Crystal record: K4Cu3NiF12 (Im-3m)

The starting structure is that of K4MgCu3F12 (Im-3m), with Mg replaced by Ni.

VASP relaxed the atoms and the lattice in PBE+U, with PBE PAW potentials (F, K_sv, Ni_pv, Cu), a 520 eV cutoff, Gaussian smearing of 0.05 eV, U = 6.2 eV on Ni d and 4×4×4 k-points along the computed cell's own vectors. r2SCAN was run once at that geometry, with no U, from the same starting spins. The spins are collinear and spin–orbit coupling is left out, so no moment has an orbital part. An atom's moment is the part within a sphere round it, so the atoms' moments needn't add up to the cell's. In a test, such moments on V to Ni lay typically 0.2 to 0.4 μB from measured ordered moments. In a test, a search of spin orders like the one below ended with antiparallel spins for three in four known antiferromagnets, and with parallel ones for seven in eight ferromagnets.

Computing times, on virtual CPUs of a shared Intel Xeon server
Method | k-points | Work | Runs | Total CPU time
PBE+U (VASP) | 4×4×4 | 1 cell of 20 atoms, relaxed | 7 | 11 h
r2SCAN (VASP) | 4×4×4 | 1 cell of 20 atoms, fixed geometry | 1 | 3.1 h
A total includes any relaxation, mostly from another method's geometry, and further runs for band edges, spin states, other properties or references, whose cells and meshes can differ.

In a metal, r2SCAN tends to overstate moments. The PBE+U formation energy is against the pure elements, each relaxed by the same method but with no U on Ni. It includes the fitted corrections of Wang et al. (2021) that the Materials Project uses: −0.462 eV for each F and −2.541 eV for each Ni. In a test on known compounds, such values lay typically 0.05 eV per atom from measured enthalpies, and over 0.18 in one case of ten. It doesn't show whether the crystal is stable against other compounds.

Property | Method and value
Net spin moment of the 20-atom cell | PBE+U gives 1.00 μB, r2SCAN gives 1.00 μB
Formation energy | PBE+U gives −2.441 eV/atom
Volume | PBE+U gives 13.60 Å³ per atom

In PBE+U the state given has antiparallel spins that don't cancel, and no gap or one of under 0.1 eV. Its spins started with sizes of 3 μB on Ni and 1 μB on Cu. The crystal was first relaxed from a start with parallel spins, and two other patterns of signs were then tried at that geometry. The lower lay 46 meV per atom of Cu or Ni below the first state, so it was relaxed in its turn and is the one given. The first had parallel spins, with a net moment of 5.00 μB for this cell. An order that wasn't tried may lie lower. The relaxation kept the symmetry of the atoms and their starting spins. Any distortions of under 0.02 Å were then averaged out.

The crystal is cubic (Im-3m). Its 20-atom cell in extended XYZ format, in Å:
20
Lattice="-4.0817 4.0817 4.0817 4.0817 -4.0817 4.0817 4.0817 4.0817 -4.0817" pbc="T T T"
F 4.082 2.041 0
F 0 0 2.027
F 6.136 0 0
F 2.027 0 0
F 0 2.027 0
F 0 0 6.136
F 0 6.136 0
F 0 2.041 4.082
F 2.041 0 4.082
F 2.041 4.082 0
F 0 4.082 2.041
F 4.082 0 2.041
K 2.041 2.041 2.041
K 2.041 -2.041 2.041
K -2.041 2.041 2.041
K 2.041 2.041 -2.041
Ni 0 0 0
Cu 0 0 4.082
Cu 4.082 0 0
Cu 0 4.082 0

Spin moments in μB, in the same order of atoms:
PBE+U: 0.08 0.03 0.03 0.03 0.03 0.03 0.03 0.08 0.08 0.08 0.08 0.08 0.00 0.00 0.00 0.00 −1.80 0.72 0.72 0.72
r2SCAN: 0.02 0.02 −0.01 −0.01 −0.01 0.02 −0.01 0.02 0.02 0.02 −0.07 −0.07 0.00 0.00 0.00 0.00 1.66 0.67 −0.65 −0.65